Crystal record: Al3InGa2As2P4 (C2)

This crystal was modelled from In2GaAsSb2 (I-4m2; itself made from InSb by substitution) by replacing Sb by P, then replacing 75% of the In by Al in an ordered pattern.

Structure relaxed by HSE06 in our DFT code. Relaxed separately: r2SCAN (our DFT code) and the machine-learned potential PET-OMAD-S.

Computing times, on virtual CPUs of a shared AMD EPYC server
Method | k-points | One run
HSE06 (our DFT code) | 3×3×3 | 2.1 min on 1 CPU
r2SCAN (our DFT code) | 4×4×4 | 84 s on 1 CPU
SCAN (VASP) | 4×4×4 | not given
PET-OMAD-S | n/a | under 1 s on 1 CPU
One run is the wall time to compute the 12-atom cell from scratch, at fixed geometry with those k-points, plus any analysis of its bands, orbitals and charges, which differs between methods. Semilocal runs correct the energies, forces and stresses of HSE06 (our DFT code) for a coarse k-mesh, and a single run's time leaves them out.

The formation energy's elemental references include orthorhombic P. The HSE06 k-mesh is coarse, which can put its gap about 0.05 eV off.

The crystal is monoclinic (C2). Its primitive cell in extended XYZ format, in Å:
12
Lattice="-3.9673 3.9586 0 -3.9675 -3.9588 0 1.9838 1.9794 8.4235" pbc="T T T"
Ga -1.984 -1.979 8.377
Ga -1.984 1.979 8.403
As -5.957 0.103 4.289
As -1.978 -0.103 4.289
Al 0 0 5.723
Al -3.967 0 5.697
Al -1.984 -1.979 2.729
In -1.984 1.979 2.759
P -4.053 1.984 1.303
P -3.881 -1.984 1.303
P -3.95 1.964 7.046
P -0.017 1.995 7.046

Property | Method and value
Band gap (eV) | HSE06 gives 2.15, r2SCAN gives 1.80
Formation energy (eV/atom) | HSE06 gives −0.554, r2SCAN gives −0.565, PET-OMAD-S gives −0.402
Volume per atom (Å³) | HSE06 gives 22.05, r2SCAN gives 22.00, PET-OMAD-S gives 21.88
Bulk modulus (GPa) | PET-OMAD-S gives 73

In HSE06 the gap is indirect.

At 0 K, HSE06 finds no imaginary vibration at the zone centre. Its HSE06 energy of mixing from In2GaAsP2 and Al2GaAsP2 in the I-4m2 structure is +3 meV/atom.